Relaxed structures: PbCdSn2Sb4

Biaxial strain was applied to PbCdSn2Sb4 in the (001) plane. Positive strain is tensile. The atoms and the rest of the lattice relaxed, so that the only stress is the imposed one.

PbCdSn2Sb4 (I-4), relaxed in r2SCAN+rVV10 (our DFT code):
{"group": "I-4", "cell": {"a": 6.79, "c": 12.95}, "sites": [["Cd", "2d", 0, 0.5, 0.75], ["Pb", "2a", 0, 0, 0], ["Sb", "8g", 0.2351, 0.2352, 0.6313], ["Sn", "2b", 0, 0, 0.5], ["Sn", "2c", 0, 0.5, 0.25]]}

PbCdSn2Sb4 (I-4), relaxed in LDA (CP2K):
{"group": "I-4", "cell": {"a": 6.656, "c": 12.922}, "sites": [["Cd", "2d", 0, 0.5, 0.75], ["Pb", "2a", 0, 0, 0], ["Sb", "8g", 0.2375, 0.2401, 0.6302], ["Sn", "2b", 0, 0, 0.5], ["Sn", "2c", 0, 0.5, 0.25]]}

PbCdSn2Sb4 (I-4), -0.8% biaxial strain in the (001) plane, relaxed in r2SCAN (our DFT code):
{"group": "I-4", "cell": {"a": 6.762, "c": 13.245}, "sites": [["Cd", "2d", 0, 0.5, 0.75], ["Pb", "2a", 0, 0, 0], ["Sb", "8g", 0.2354, 0.2354, 0.6312], ["Sn", "2b", 0, 0, 0.5], ["Sn", "2c", 0, 0.5, 0.25]]}

PbCdSn2Sb4 (I-4), -0.8% biaxial strain in the (001) plane, relaxed in PBEsol (our DFT code):
{"group": "I-4", "cell": {"a": 6.687, "c": 13.25}, "sites": [["Cd", "2d", 0, 0.5, 0.75], ["Pb", "2a", 0, 0, 0], ["Sb", "8g", 0.2353, 0.2394, 0.6312], ["Sn", "2b", 0, 0, 0.5], ["Sn", "2c", 0, 0.5, 0.25]]}

PbCdSn2Sb4 (I-4), -0.8% biaxial strain in the (001) plane, relaxed in r2SCAN+rVV10 (our DFT code):
{"group": "I-4", "cell": {"a": 6.734, "c": 13.128}, "sites": [["Cd", "2d", 0, 0.5, 0.75], ["Pb", "2a", 0, 0, 0], ["Sb", "8g", 0.2351, 0.2357, 0.6313], ["Sn", "2b", 0, 0, 0.5], ["Sn", "2c", 0, 0.5, 0.25]]}

PbCdSn2Sb4 (I-4), -0.8% biaxial strain in the (001) plane, relaxed in HSE06 (our DFT code):
{"group": "I-4", "cell": {"a": 6.765, "c": 13.189}, "sites": [["Cd", "2d", 0, 0.5, 0.75], ["Pb", "2a", 0, 0, 0], ["Sb", "8g", 0.2331, 0.764, 0.3688], ["Sn", "2b", 0, 0, 0.5], ["Sn", "2c", 0, 0.5, 0.25]]}

PbCdSn2Sb4 (I-4), +0.8% biaxial strain in the (001) plane, relaxed in r2SCAN (our DFT code):
{"group": "I-4", "cell": {"a": 6.871, "c": 12.917}, "sites": [["Cd", "2d", 0, 0.5, 0.75], ["Pb", "2a", 0, 0, 0], ["Sb", "8g", 0.2343, 0.7644, 0.3688], ["Sn", "2b", 0, 0, 0.5], ["Sn", "2c", 0, 0.5, 0.25]]}

PbCdSn2Sb4 (I-4), +0.8% biaxial strain in the (001) plane, relaxed in PBEsol (our DFT code):
{"group": "I-4", "cell": {"a": 6.795, "c": 12.914}, "sites": [["Cd", "2d", 0, 0.5, 0.75], ["Pb", "2a", 0, 0, 0], ["Sb", "8g", 0.2355, 0.2385, 0.6312], ["Sn", "2b", 0, 0, 0.5], ["Sn", "2c", 0, 0.5, 0.25]]}

PbCdSn2Sb4 (I-4), +0.8% biaxial strain in the (001) plane, relaxed in r2SCAN+rVV10 (our DFT code):
{"group": "I-4", "cell": {"a": 6.843, "c": 12.776}, "sites": [["Cd", "2d", 0, 0.5, 0.75], ["Pb", "2a", 0, 0, 0], ["Sb", "8g", 0.2347, 0.7648, 0.3687], ["Sn", "2b", 0, 0, 0.5], ["Sn", "2c", 0, 0.5, 0.25]]}

PbCdSn2Sb4 (I-4), +0.8% biaxial strain in the (001) plane, relaxed in HSE06 (our DFT code):
{"group": "I-4", "cell": {"a": 6.874, "c": 12.879}, "sites": [["Cd", "2d", 0, 0.5, 0.75], ["Pb", "2a", 0, 0, 0], ["Sb", "8g", 0.232, 0.7638, 0.3689], ["Sn", "2b", 0, 0, 0.5], ["Sn", "2c", 0, 0.5, 0.25]]}

PbCdSn2Sb4 (I-4), +1.6% biaxial strain in the (001) plane, relaxed in r2SCAN (our DFT code):
{"group": "I-4", "cell": {"a": 6.926, "c": 12.745}, "sites": [["Cd", "2d", 0, 0.5, 0.75], ["Pb", "2a", 0, 0, 0], ["Sb", "8g", 0.2338, 0.7643, 0.3688], ["Sn", "2b", 0, 0, 0.5], ["Sn", "2c", 0, 0.5, 0.25]]}

PbCdSn2Sb4 (I-4), +1.6% biaxial strain in the (001) plane, relaxed in PBEsol (our DFT code):
{"group": "I-4", "cell": {"a": 6.849, "c": 12.734}, "sites": [["Cd", "2d", 0, 0.5, 0.75], ["Pb", "2a", 0, 0, 0], ["Sb", "8g", 0.2356, 0.238, 0.6312], ["Sn", "2b", 0, 0, 0.5], ["Sn", "2c", 0, 0.5, 0.25]]}

PbCdSn2Sb4 (I-4), +1.6% biaxial strain in the (001) plane, relaxed in r2SCAN+rVV10 (our DFT code):
{"group": "I-4", "cell": {"a": 6.897, "c": 12.588}, "sites": [["Cd", "2d", 0, 0.5, 0.75], ["Pb", "2a", 0, 0, 0], ["Sb", "8g", 0.2342, 0.7647, 0.3687], ["Sn", "2b", 0, 0, 0.5], ["Sn", "2c", 0, 0.5, 0.25]]}

PbCdSn2Sb4 (I-4), +1.6% biaxial strain in the (001) plane, relaxed in HSE06 (our DFT code):
{"group": "I-4", "cell": {"a": 6.929, "c": 12.718}, "sites": [["Cd", "2d", 0, 0.5, 0.75], ["Pb", "2a", 0, 0, 0], ["Sb", "8g", 0.2315, 0.7636, 0.3689], ["Sn", "2b", 0, 0, 0.5], ["Sn", "2c", 0, 0.5, 0.25]]}

PbCdSn2Sb4 (I-4), +1.6% biaxial strain in the (001) plane, relaxed in LDA (CP2K):
{"group": "I-4", "cell": {"a": 6.764, "c": 12.557}, "sites": [["Cd", "2d", 0, 0.5, 0.75], ["Pb", "2a", 0, 0, 0], ["Sb", "8g", 0.2378, 0.2395, 0.63], ["Sn", "2b", 0, 0, 0.5], ["Sn", "2c", 0, 0.5, 0.25]]}

PbCdSn2Sb4 (I-4), +1.6% biaxial strain in the (001) plane, other dimensions held, relaxed in r2SCAN (our DFT code):
{"group": "I-4", "cell": {"a": 6.926, "c": 13.083}, "sites": [["Cd", "2d", 0, 0.5, 0.75], ["Pb", "2a", 0, 0, 0], ["Sb", "8g", 0.2338, 0.7641, 0.369], ["Sn", "2b", 0, 0, 0.5], ["Sn", "2c", 0, 0.5, 0.25]]}

PbCdSn2Sb4 (I-4), +1.6% biaxial strain in the (001) plane, other dimensions held, relaxed in PBEsol (our DFT code):
{"group": "I-4", "cell": {"a": 6.849, "c": 13.086}, "sites": [["Cd", "2d", 0, 0.5, 0.75], ["Pb", "2a", 0, 0, 0], ["Sb", "8g", 0.2358, 0.238, 0.631], ["Sn", "2b", 0, 0, 0.5], ["Sn", "2c", 0, 0.5, 0.25]]}

PbCdSn2Sb4 (I-4), +1.6% biaxial strain in the (001) plane, other dimensions held, relaxed in r2SCAN+rVV10 (our DFT code):
{"group": "I-4", "cell": {"a": 6.897, "c": 12.958}, "sites": [["Cd", "2d", 0, 0.5, 0.75], ["Pb", "2a", 0, 0, 0], ["Sb", "8g", 0.2341, 0.7644, 0.3689], ["Sn", "2b", 0, 0, 0.5], ["Sn", "2c", 0, 0.5, 0.25]]}

PbCdSn2Sb4 (I-4), +1.6% biaxial strain in the (001) plane, other dimensions held, relaxed in HSE06 (our DFT code):
{"group": "I-4", "cell": {"a": 6.929, "c": 13.036}, "sites": [["Cd", "2d", 0, 0.5, 0.75], ["Pb", "2a", 0, 0, 0], ["Sb", "8g", 0.2314, 0.7634, 0.3691], ["Sn", "2b", 0, 0, 0.5], ["Sn", "2c", 0, 0.5, 0.25]]}
